Relaxed structures: InGa3Al2N6

In InGa3Al2N6, one In atom in 4 was replaced by Sc or Hg. All runs used one cell of 48 atoms, in which the atoms and the lattice relaxed.

Sc substituting for In in InGa3Al2N6 (P-4m2), 1 in 4, relaxed in PBE:
{"group": "I-4m2", "cell": {"a": 6.458, "c": 27.54}, "sites": [["Al", "4e", 0, 0, 0.0794], ["Al", "4e", 0, 0, 0.4207], ["Al", "4f", 0, 0.5, 0.0792], ["Al", "4f", 0, 0.5, 0.5795], ["Ga", "8g", 0.2499, 0.2499, 0], ["Ga", "16j", 0.2488, 0.2503, 0.3414], ["In", "2d", 0, 0.5, 0.75], ["In", "4e", 0, 0, 0.2503], ["N", "8i", 0, 0.2495, 0.6171], ["N", "8i", 0, 0.2499, 0.8011], ["N", "8i", 0, 0.2499, 0.4584], ["N", "8i", 0, 0.25, 0.9583], ["N", "8i", 0, 0.2504, 0.1169], ["N", "8i", 0, 0.2577, 0.2997], ["Sc", "2c", 0, 0.5, 0.25]]}

Hg substituting for In in InGa3Al2N6 (P-4m2), 1 in 4, spin-polarized, relaxed in PBE:
{"group": "I-4m2", "cell": {"a": 6.452, "c": 27.806}, "sites": [["Al", "4e", 0, 0, 0.0786], ["Al", "4e", 0, 0, 0.4212], ["Al", "4f", 0, 0.5, 0.079], ["Al", "4f", 0, 0.5, 0.5782], ["Ga", "8g", 0.25, 0.25, 0.5], ["Ga", "16j", 0.2481, 0.2513, 0.8426], ["Hg", "2c", 0, 0.5, 0.25], ["In", "2d", 0, 0.5, 0.75], ["In", "4e", 0, 0, 0.2492], ["N", "8i", 0, 0.2389, 0.3038], ["N", "8i", 0, 0.2493, 0.1164], ["N", "8i", 0, 0.2496, 0.9589], ["N", "8i", 0, 0.2502, 0.4586], ["N", "8i", 0, 0.2509, 0.8013], ["N", "8i", 0, 0.252, 0.6156]]}
